Trigonal AuGePSe from first principles

AuGePSe was modelled from CuGePSe (R3m) by replacing Cu by Au.

Method
The geometry is from r2SCAN (our DFT code, 500 eV cutoff) under symmetry constraints. Values from the hybrid HSE06 (our DFT code), PBEsol (our DFT code) and the machine-learned potential PET-OMat-S follow a separate relaxation.

Computing times, on virtual CPUs of a shared AMD EPYC server
Method | k-points | One run
r2SCAN (our DFT code) | 10×10×10 | 91 s on 1 CPU
r2SCAN (GPAW) | 10×10×10 | not given
PBEsol (our DFT code) | 10×10×10 | 66 s on 1 CPU
revTPSS (VASP) | 10×10×10 | not given
OFR2 (VASP) | 10×10×10 | not given
HSE06 (our DFT code) | 10×10×10 | 1.7 min on 8 CPUs
HSE12s (our DFT code) | 10×10×10 | 95 s on 8 CPUs
PET-OMat-S | n/a | under 1 s on 1 CPU
One run is the wall time to compute the 4-atom cell from scratch, at fixed geometry with those k-points, plus any analysis of its bands, orbitals and charges, which differs between methods.

The formation energy's elemental references include orthorhombic P. The Fermi velocity is from interpolated bands, which at times puts it 10 to 20% too low. HSE06 tends to make a metal's bands too wide and its moments too large, so a GGA is often nearer to measurement. The density of states is a broadened average over interpolated bands, and can be 20% or more from the value at the Fermi level itself.

Properties
Formation energy (eV/atom): r2SCAN gives −0.030, HSE06 gives −0.023, PBEsol gives 0.000, PET-OMat-S gives −0.025
Volume per atom (Å³): r2SCAN gives 22.79, HSE06 gives 22.78, PBEsol gives 22.56, PET-OMat-S gives 23.77
Bulk modulus (GPa): PET-OMat-S gives 59
Density of states at E_F (states/eV per atom): r2SCAN gives 0.14, HSE06 gives 0.07, PBEsol gives 0.23
Highest phonon at Γ (cm⁻¹): r2SCAN gives 418, HSE06 gives 423, PET-OMat-S gives 351
Mean Fermi velocity (10⁵ m/s): PBEsol gives 4.6

It has no band gap in r2SCAN. It has none in HSE06 or HSE12s either.

Stability
At 0 K, r2SCAN finds a vibration that is very soft or unstable, though PBEsol finds no imaginary vibration at the zone centre.

Structure
The crystal is trigonal (R3m). Its primitive cell in POSCAR format:
AuGePSe
1.0
3.8865 0 0
-1.9432 -3.3658 0
0 2.2439 -6.9699
P Au Ge Se
1 1 1 1
Direct
0.12 0.2401 0.3601
0.0127 0.0254 0.0381
0.4991 0.9981 0.4972
0.6109 0.2217 0.8326